Crystal record: Pd6InBi2 (P-62m)

The starting structure is a calculated one from the Alexandria database (agm005760727).

Structure relaxed by r2SCAN in our DFT code. Relaxed separately: PBEsol (our DFT code) and the machine-learned potential MACE-MPA-0.

Computing times, on virtual CPUs of a shared AMD EPYC server
Method | k-points | One run
r2SCAN (our DFT code) | 5×5×10 | 1.7 min on 1 CPU
r2SCAN (VASP) | 5×5×10 | not given
PBEsol (our DFT code) | 5×5×10 | 64 s on 1 CPU
r2SCAN (our DFT code, second run) | 5×5×10 | 77 s on 1 CPU
HSE06 (our DFT code) | 5×5×10 | 2.8 min on 8 CPUs
HSE12s (our DFT code) | 5×5×10 | 1.7 min on 8 CPUs
MACE-MPA-0 | n/a | under 1 s on 1 CPU
One run is the wall time to compute the 9-atom cell from scratch, at fixed geometry with those k-points, plus any analysis of its bands, orbitals and charges, which differs between methods.

The density of states is a broadened average over interpolated bands, and can be 20% or more from the value at the Fermi level itself.

data_Pd6InBi2
_symmetry_space_group_name_H-M 'P-62m'
_symmetry_Int_Tables_number 189
_cell_length_a 7.547
_cell_length_b 7.547
_cell_length_c 3.299
_cell_angle_alpha 90
_cell_angle_beta 90
_cell_angle_gamma 120
loop_
_atom_site_label
_atom_site_fract_x
_atom_site_fract_y
_atom_site_fract_z
Pd1 0 0.368 0
Pd2 0 0.7141 0.5
In1 0 0 0
Bi1 0.3333 0.6667 0.5

Property | r2SCAN | PBEsol | MACE-MPA-0
Formation energy (eV/atom) | −0.331 | −0.322 | −0.322
Volume per atom (Å³) | 18.08 | 17.59 | 18.44
Bulk modulus (GPa) | n/a | 138 | 111
Density of states at E_F (states/eV per atom) | 0.19 | 0.19 | n/a
Shear modulus (GPa) | n/a | 36 | 25
Debye temperature from elasticity (K) | n/a | 220 | 186
Highest phonon at Γ (cm⁻¹) | n/a | 192 | 169

It has no band gap in r2SCAN. It has none in HSE06 or HSE12s either.

At 0 K, PBEsol finds no imaginary vibration at the zone centre.